Relaxed structures: Sr2HfSnO6

Biaxial strain was applied to Sr2HfSnO6 in the (001) plane. Positive strain is tensile. The atoms and the rest of the lattice relaxed, so that the only stress is the imposed one.

Sr2HfSnO6 (P4/m), -1% biaxial strain in the (001) plane, relaxed in PBEsol (GPAW):
{"group": "P4/m", "cell": {"a": 5.638, "c": 4.164}, "sites": [["Hf", "1d", 0.5, 0.5, 0.5], ["O", "1a", 0, 0, 0], ["O", "1c", 0.5, 0.5, 0], ["O", "4k", 0.1938, 0.3037, 0.5], ["Sn", "1b", 0, 0, 0.5], ["Sr", "2e", 0, 0.5, 0]]}

Sr2HfSnO6 (P4/m), +1% biaxial strain in the (001) plane, relaxed in PBEsol (GPAW):
{"group": "P4/m", "cell": {"a": 5.752, "c": 4.117}, "sites": [["Hf", "1d", 0.5, 0.5, 0.5], ["O", "1a", 0, 0, 0], ["O", "1c", 0.5, 0.5, 0], ["O", "4k", 0.2013, 0.2968, 0.5], ["Sn", "1b", 0, 0, 0.5], ["Sr", "2e", 0, 0.5, 0]]}

Sr2HfSnO6 (P4/m), +2% biaxial strain in the (001) plane, relaxed in PBEsol (GPAW):
{"group": "P4/m", "cell": {"a": 5.809, "c": 4.095}, "sites": [["Hf", "1d", 0.5, 0.5, 0.5], ["O", "1a", 0, 0, 0], ["O", "1c", 0.5, 0.5, 0], ["O", "4k", 0.2047, 0.2936, 0.5], ["Sn", "1b", 0, 0, 0.5], ["Sr", "2e", 0, 0.5, 0]]}

Sr2HfSnO6 (P4/m), +2% biaxial strain in the (001) plane, other dimensions held, relaxed in PBEsol (GPAW):
{"group": "P4/m", "cell": {"a": 5.809, "c": 4.14}, "sites": [["Hf", "1d", 0.5, 0.5, 0.5], ["O", "1a", 0, 0, 0], ["O", "1c", 0.5, 0.5, 0], ["O", "4k", 0.2041, 0.2943, 0.5], ["Sn", "1b", 0, 0, 0.5], ["Sr", "2e", 0, 0.5, 0]]}
